Relaxed structures: HgO

In HgO, one O atom in 16 was replaced by N or F. All runs used one cell of 32 atoms, in which the atoms and the lattice relaxed.

HgO (Pnma), relaxed in PBE+D3(BJ) (VASP):
{"group": "Pnma", "cell": {"a": 6.716, "b": 5.574, "c": 3.618}, "sites": [["Hg", "4c", 0.1153, 0.75, 0.2466], ["O", "4c", 0.1365, 0.25, 0.084]]}

N substituting for O in HgO (Pnma), 1 in 16, spin-polarized, relaxed in PBE+D3(BJ) (VASP):
32
Lattice="-6.7226 5.5481 0.0168 6.7226 5.5481 -0.0168 0.0183 5.5481 -7.2734" pbc="T T T"
O -0.888 9.709 -6.963
N -0.876 15.257 -6.939
Hg -0.762 6.932 -6.394
Hg -0.762 12.486 -6.394
Hg 2.599 12.468 -6.365
Hg -4.124 12.498 -6.348
O -4.277 9.709 -5.736
O 2.451 9.709 -5.738
O -2.419 6.922 -5.171
O -2.419 12.496 -5.171
Hg -2.587 9.709 -4.551
Hg 0.779 4.161 -4.52
Hg 0.775 9.709 -4.536
Hg 4.142 9.709 -4.536
O 0.923 6.931 -3.949
O 0.923 12.487 -3.949
O -0.907 4.161 -3.301
O -0.917 9.709 -3.347
Hg -4.131 6.931 -2.714
Hg -0.769 6.93 -2.75
Hg 2.592 6.939 -2.731
Hg -0.769 12.488 -2.75
O 2.461 4.161 -2.109
O 2.448 9.709 -2.115
O -2.435 6.921 -1.525
O 4.287 6.949 -1.541
Hg -2.58 4.161 -0.908
Hg 0.786 4.161 -0.901
Hg 4.163 4.161 -0.909
Hg 0.769 9.709 -0.899
O 0.909 1.424 -0.307
O 0.909 6.898 -0.307

F substituting for O in HgO (Pnma), 1 in 16, relaxed in PBE+D3(BJ) (VASP):
32
Lattice="-6.8488 5.4303 0.0134 6.8488 5.4303 -0.0134 0.0146 5.4303 -7.1871" pbc="T T T"
O -0.879 9.503 -6.821
F -0.959 14.933 -6.807
Hg -0.801 6.769 -6.264
Hg -4.231 12.186 -6.262
Hg -0.801 12.237 -6.264
Hg 2.618 12.25 -6.276
O 2.482 9.503 -5.758
O -4.398 9.503 -5.679
O -2.5 6.81 -5.075
O -2.5 12.196 -5.075
Hg -2.634 9.503 -4.521
Hg 0.805 9.503 -4.48
Hg 4.176 9.503 -4.513
Hg 0.783 4.073 -4.418
O 0.951 6.833 -3.898
O 0.951 12.173 -3.898
O -0.974 4.073 -3.277
O -0.937 9.503 -3.274
Hg -4.193 6.81 -2.679
Hg 2.656 6.766 -2.693
Hg -0.765 6.858 -2.691
Hg -0.765 12.148 -2.691
O 2.318 4.073 -2.219
O 2.696 9.503 -2.206
O 4.376 6.561 -1.484
O -2.473 7.015 -1.471
Hg -2.67 9.503 -1.093
Hg -2.503 4.073 -0.947
Hg 0.766 4.073 -0.879
Hg 1.03 9.503 -0.804
O 0.88 1.097 -0.281
O 0.88 7.049 -0.281
